Relaxed structures: HfZr4Zn5

In HfZr4Zn5, one Hf atom in 4 was replaced by Ti, Mo or Ta. All runs used one cell of 40 atoms, in which the atoms and the lattice relaxed.

HfZr4Zn5 (P4/mmm), relaxed in r2SCAN+D3(BJ):
{"group": "P4/mmm", "cell": {"a": 3.297, "c": 16.458}, "sites": [["Hf", "1a", 0, 0, 0], ["Zn", "1d", 0.5, 0.5, 0.5], ["Zn", "2h", 0.5, 0.5, 0.0964], ["Zn", "2h", 0.5, 0.5, 0.2991], ["Zr", "2g", 0, 0, 0.1985], ["Zr", "2g", 0, 0, 0.3995]]}

Ti substituting for Hf in HfZr4Zn5 (P4/mmm), 1 in 4, relaxed in r2SCAN:
{"group": "I4/mmm", "cell": {"a": 6.61, "c": 33.121}, "sites": [["Hf", "2b", 0, 0, 0.5], ["Hf", "4c", 0, 0.5, 0], ["Ti", "2a", 0, 0, 0], ["Zn", "8f", 0.25, 0.25, 0.25], ["Zn", "16m", 0.2437, 0.2437, 0.0469], ["Zn", "16m", 0.2484, 0.2484, 0.351], ["Zr", "4e", 0, 0, 0.099], ["Zr", "4e", 0, 0, 0.1993], ["Zr", "4e", 0, 0, 0.3005], ["Zr", "4e", 0, 0, 0.4025], ["Zr", "8g", 0, 0.5, 0.0987], ["Zr", "8g", 0, 0.5, 0.1995]]}

Ti substituting for Hf in HfZr4Zn5 (P4/mmm), 1 in 4, relaxed in PBEsol:
{"group": "I4/mmm", "cell": {"a": 6.554, "c": 32.804}, "sites": [["Hf", "2b", 0, 0, 0.5], ["Hf", "4c", 0, 0.5, 0], ["Ti", "2a", 0, 0, 0], ["Zn", "8f", 0.25, 0.25, 0.25], ["Zn", "16m", 0.2431, 0.2431, 0.0472], ["Zn", "16m", 0.2479, 0.2479, 0.3509], ["Zr", "4e", 0, 0, 0.0994], ["Zr", "4e", 0, 0, 0.1993], ["Zr", "4e", 0, 0, 0.3003], ["Zr", "4e", 0, 0, 0.4026], ["Zr", "8g", 0, 0.5, 0.0989], ["Zr", "8g", 0, 0.5, 0.1996]]}

Ti substituting for Hf in HfZr4Zn5 (P4/mmm), 1 in 4, relaxed in r2SCAN+D3(BJ):
{"group": "I4/mmm", "cell": {"a": 6.572, "c": 32.897}, "sites": [["Hf", "2b", 0, 0, 0.5], ["Hf", "4c", 0, 0.5, 0], ["Ti", "2a", 0, 0, 0], ["Zn", "8f", 0.25, 0.25, 0.25], ["Zn", "16m", 0.2435, 0.2435, 0.0469], ["Zn", "16m", 0.2483, 0.2483, 0.351], ["Zr", "4e", 0, 0, 0.0991], ["Zr", "4e", 0, 0, 0.1993], ["Zr", "4e", 0, 0, 0.3004], ["Zr", "4e", 0, 0, 0.4026], ["Zr", "8g", 0, 0.5, 0.0988], ["Zr", "8g", 0, 0.5, 0.1996]]}

Mo substituting for Hf in HfZr4Zn5 (P4/mmm), 1 in 4, relaxed in r2SCAN:
{"group": "I4/mmm", "cell": {"a": 6.621, "c": 32.918}, "sites": [["Hf", "2b", 0, 0, 0.5], ["Hf", "4c", 0, 0.5, 0], ["Mo", "2a", 0, 0, 0], ["Zn", "8f", 0.25, 0.25, 0.25], ["Zn", "16m", 0.2459, 0.2459, 0.0468], ["Zn", "16m", 0.2498, 0.2498, 0.3514], ["Zr", "4e", 0, 0, 0.0967], ["Zr", "4e", 0, 0, 0.199], ["Zr", "4e", 0, 0, 0.3008], ["Zr", "4e", 0, 0, 0.4025], ["Zr", "8g", 0, 0.5, 0.0987], ["Zr", "8g", 0, 0.5, 0.1994]]}

Mo substituting for Hf in HfZr4Zn5 (P4/mmm), 1 in 4, relaxed in PBEsol:
{"group": "I4/mmm", "cell": {"a": 6.563, "c": 32.624}, "sites": [["Hf", "2b", 0, 0, 0.5], ["Hf", "4c", 0, 0.5, 0], ["Mo", "2a", 0, 0, 0], ["Zn", "8f", 0.25, 0.25, 0.25], ["Zn", "16m", 0.2451, 0.2451, 0.0469], ["Zn", "16m", 0.2491, 0.2491, 0.3513], ["Zr", "4e", 0, 0, 0.0972], ["Zr", "4e", 0, 0, 0.199], ["Zr", "4e", 0, 0, 0.3007], ["Zr", "4e", 0, 0, 0.4027], ["Zr", "8g", 0, 0.5, 0.0988], ["Zr", "8g", 0, 0.5, 0.1994]]}

Mo substituting for Hf in HfZr4Zn5 (P4/mmm), 1 in 4, relaxed in r2SCAN+D3(BJ):
{"group": "I4/mmm", "cell": {"a": 6.58, "c": 32.733}, "sites": [["Hf", "2b", 0, 0, 0.5], ["Hf", "4c", 0, 0.5, 0], ["Mo", "2a", 0, 0, 0], ["Zn", "8f", 0.25, 0.25, 0.25], ["Zn", "16m", 0.2458, 0.2458, 0.0469], ["Zn", "16m", 0.2496, 0.2496, 0.3513], ["Zr", "4e", 0, 0, 0.0969], ["Zr", "4e", 0, 0, 0.199], ["Zr", "4e", 0, 0, 0.3008], ["Zr", "4e", 0, 0, 0.4025], ["Zr", "8g", 0, 0.5, 0.0988], ["Zr", "8g", 0, 0.5, 0.1994]]}

Ta substituting for Hf in HfZr4Zn5 (P4/mmm), 1 in 4, relaxed in r2SCAN:
{"group": "I4/mmm", "cell": {"a": 6.615, "c": 33.08}, "sites": [["Hf", "2b", 0, 0, 0.5], ["Hf", "4c", 0, 0.5, 0], ["Ta", "2a", 0, 0, 0], ["Zn", "8f", 0.25, 0.25, 0.25], ["Zn", "16m", 0.2475, 0.2475, 0.0475], ["Zn", "16m", 0.2498, 0.2498, 0.3509], ["Zr", "4e", 0, 0, 0.0979], ["Zr", "4e", 0, 0, 0.1993], ["Zr", "4e", 0, 0, 0.3006], ["Zr", "4e", 0, 0, 0.4018], ["Zr", "8g", 0, 0.5, 0.099], ["Zr", "8g", 0, 0.5, 0.1996]]}

Ta substituting for Hf in HfZr4Zn5 (P4/mmm), 1 in 4, relaxed in PBEsol:
{"group": "I4/mmm", "cell": {"a": 6.555, "c": 32.821}, "sites": [["Hf", "2b", 0, 0, 0.5], ["Hf", "4c", 0, 0.5, 0], ["Ta", "2a", 0, 0, 0], ["Zn", "8f", 0.25, 0.25, 0.25], ["Zn", "16m", 0.2472, 0.2472, 0.0477], ["Zn", "16m", 0.2494, 0.2494, 0.3508], ["Zr", "4e", 0, 0, 0.0983], ["Zr", "4e", 0, 0, 0.1993], ["Zr", "4e", 0, 0, 0.3005], ["Zr", "4e", 0, 0, 0.4018], ["Zr", "8g", 0, 0.5, 0.0992], ["Zr", "8g", 0, 0.5, 0.1996]]}

Ta substituting for Hf in HfZr4Zn5 (P4/mmm), 1 in 4, relaxed in r2SCAN+D3(BJ):
{"group": "I4/mmm", "cell": {"a": 6.566, "c": 32.975}, "sites": [["Hf", "2b", 0, 0, 0.5], ["Hf", "4c", 0, 0.5, 0], ["Ta", "2a", 0, 0, 0], ["Zn", "8f", 0.25, 0.25, 0.25], ["Zn", "16m", 0.2476, 0.2476, 0.0476], ["Zn", "16m", 0.2497, 0.2497, 0.3508], ["Zr", "4e", 0, 0, 0.0981], ["Zr", "4e", 0, 0, 0.1994], ["Zr", "4e", 0, 0, 0.3005], ["Zr", "4e", 0, 0, 0.4017], ["Zr", "8g", 0, 0.5, 0.0991], ["Zr", "8g", 0, 0.5, 0.1996]]}
